Orthorhombic Ag2InAsS4 from first principles

This crystal was derived from Ag2InAsTe4 (I-4) by replacing Te by S, then rearranging the Ag and In atoms into a pattern of space group Ama2.

r2SCAN: meta-GGA DFT (VASP), gave the structure
HSE06: hybrid DFT (VASP), at the r2SCAN geometry
PBEsol: plane-wave DFT (VASP), relaxed for itself

Computing times, on virtual CPUs of a shared Intel Xeon server
Method | k-points | One run
r2SCAN (VASP) | 4×4×3 | not given
r2SCAN (GPAW) | 4×4×3 | 5.7 min on 8 CPUs
PBEsol (VASP) | 4×4×3 | not given
mBEEF (VASP) | 4×4×3 | not given
M06-SX (VASP) | 2×2×2 | not given
HSE06 (VASP) | 2×2×2 | not given
One run is the wall time to compute the 16-atom cell from scratch, at fixed geometry with those k-points, plus any analysis of its bands, orbitals and charges, which differs between methods.

The formation energy's elemental references include the S8 molecule.

The crystal is orthorhombic (Ama2). Its primitive cell in POSCAR format:
Ag2InAsS4
1.0
2.8585 2.8585 -6.1608
2.8585 2.8585 6.1608
5.505 -5.505 0
As Ag In S
2 4 2 8
Direct
0.0232 0.5509 0.75
0.4491 0.9768 0.25
0.9767 0.0233 0
0.9864 0.4629 0.25
0.5371 0.0136 0.75
0.9767 0.0233 0.5
0.5235 0.4765 0.5
0.5235 0.4765 0
0.455 0.6406 0.75
0.7793 0.0939 0.25
0.8892 0.6372 0.9994
0.3628 0.1108 0.4994
0.3594 0.545 0.25
0.9061 0.2207 0.75
0.3628 0.1108 0.0006
0.8892 0.6372 0.5006

Band gap (eV): r2SCAN gives 1.68, HSE06 gives 2.39, PBEsol gives 1.23
Formation energy (eV/atom): r2SCAN gives −0.291, PBEsol gives −0.193
Volume per atom (Å³): r2SCAN gives 24.24, PBEsol gives 23.52
Harmonic-mean electron mass (m_e): r2SCAN gives 0.750

In r2SCAN the gap is indirect; the valence edge is mainly S p and Ag d; the conduction edge is mainly As p and S p.

At 0 K, the machine-learned potential PET-MAD-S 1.6 finds it unstable against strain. In r2SCAN another ordering, of space group Aem2, lies 9 meV/atom lower.